Relaxed structures: PbZn4Te5

Hydrostatic pressure was applied to PbZn4Te5. The atoms and the lattice relaxed at each pressure.

PbZn4Te5 (R-3m), at 1 GPa, relaxed in r2SCAN (VASP):
{"group": "R-3m", "cell": {"a": 4.117, "c": 51.134}, "sites": [["Pb", "3a", 0, 0, 0], ["Te", "3b", 0, 0, 0.5], ["Te", "6c", 0, 0, 0.1028], ["Te", "6c", 0, 0, 0.2925], ["Zn", "6c", 0, 0, 0.1977], ["Zn", "6c", 0, 0, 0.4056]]}

PbZn4Te5 (R-3m), at 1 GPa, relaxed in PBEsol (VASP):
{"group": "R-3m", "cell": {"a": 4.063, "c": 50.604}, "sites": [["Pb", "3a", 0, 0, 0], ["Te", "3b", 0, 0, 0.5], ["Te", "6c", 0, 0, 0.1029], ["Te", "6c", 0, 0, 0.2922], ["Zn", "6c", 0, 0, 0.1978], ["Zn", "6c", 0, 0, 0.4057]]}

PbZn4Te5 (R-3m), at 2 GPa, relaxed in r2SCAN (VASP):
{"group": "R-3m", "cell": {"a": 4.095, "c": 50.885}, "sites": [["Pb", "3a", 0, 0, 0], ["Te", "3b", 0, 0, 0.5], ["Te", "6c", 0, 0, 0.1028], ["Te", "6c", 0, 0, 0.2924], ["Zn", "6c", 0, 0, 0.1978], ["Zn", "6c", 0, 0, 0.4056]]}

PbZn4Te5 (R-3m), at 2 GPa, relaxed in PBEsol (VASP):
{"group": "R-3m", "cell": {"a": 4.041, "c": 50.381}, "sites": [["Pb", "3a", 0, 0, 0], ["Te", "3b", 0, 0, 0.5], ["Te", "6c", 0, 0, 0.103], ["Te", "6c", 0, 0, 0.2921], ["Zn", "6c", 0, 0, 0.1978], ["Zn", "6c", 0, 0, 0.4057]]}

PbZn4Te5 (R-3m), at 3 GPa, relaxed in r2SCAN (VASP):
{"group": "R-3m", "cell": {"a": 4.073, "c": 50.654}, "sites": [["Pb", "3a", 0, 0, 0], ["Te", "3b", 0, 0, 0.5], ["Te", "6c", 0, 0, 0.1028], ["Te", "6c", 0, 0, 0.2924], ["Zn", "6c", 0, 0, 0.1979], ["Zn", "6c", 0, 0, 0.4056]]}

PbZn4Te5 (R-3m), at 3 GPa, relaxed in PBEsol (VASP):
{"group": "R-3m", "cell": {"a": 4.021, "c": 50.178}, "sites": [["Pb", "3a", 0, 0, 0], ["Te", "3b", 0, 0, 0.5], ["Te", "6c", 0, 0, 0.103], ["Te", "6c", 0, 0, 0.2921], ["Zn", "6c", 0, 0, 0.1978], ["Zn", "6c", 0, 0, 0.4057]]}

PbZn4Te5 (R-3m), at 4 GPa, relaxed in r2SCAN (VASP):
{"group": "R-3m", "cell": {"a": 4.054, "c": 50.438}, "sites": [["Pb", "3a", 0, 0, 0], ["Te", "3b", 0, 0, 0.5], ["Te", "6c", 0, 0, 0.1028], ["Te", "6c", 0, 0, 0.2924], ["Zn", "6c", 0, 0, 0.1979], ["Zn", "6c", 0, 0, 0.4056]]}

PbZn4Te5 (R-3m), at 4 GPa, relaxed in PBEsol (VASP):
{"group": "R-3m", "cell": {"a": 4.002, "c": 49.982}, "sites": [["Pb", "3a", 0, 0, 0], ["Te", "3b", 0, 0, 0.5], ["Te", "6c", 0, 0, 0.1031], ["Te", "6c", 0, 0, 0.2921], ["Zn", "6c", 0, 0, 0.1978], ["Zn", "6c", 0, 0, 0.4057]]}
